Relaxed structures: MgZnO2

In MgZnO2, every Zn atom was replaced by Co or Hg. Each began in the structure of MgZnO2, and the atoms and the lattice relaxed within its symmetry.

MgHgO2 (P3m1), relaxed in PBE (Quantum ESPRESSO):
{"group": "P3m1", "cell": {"a": 3.424, "c": 5.906}, "sites": [["Hg", "1c", "2/3", "1/3", 0.0254], ["Mg", "1a", 0, 0, 0.499], ["O", "1a", 0, 0, 0.8304], ["O", "1c", "2/3", "1/3", 0.4057]]}
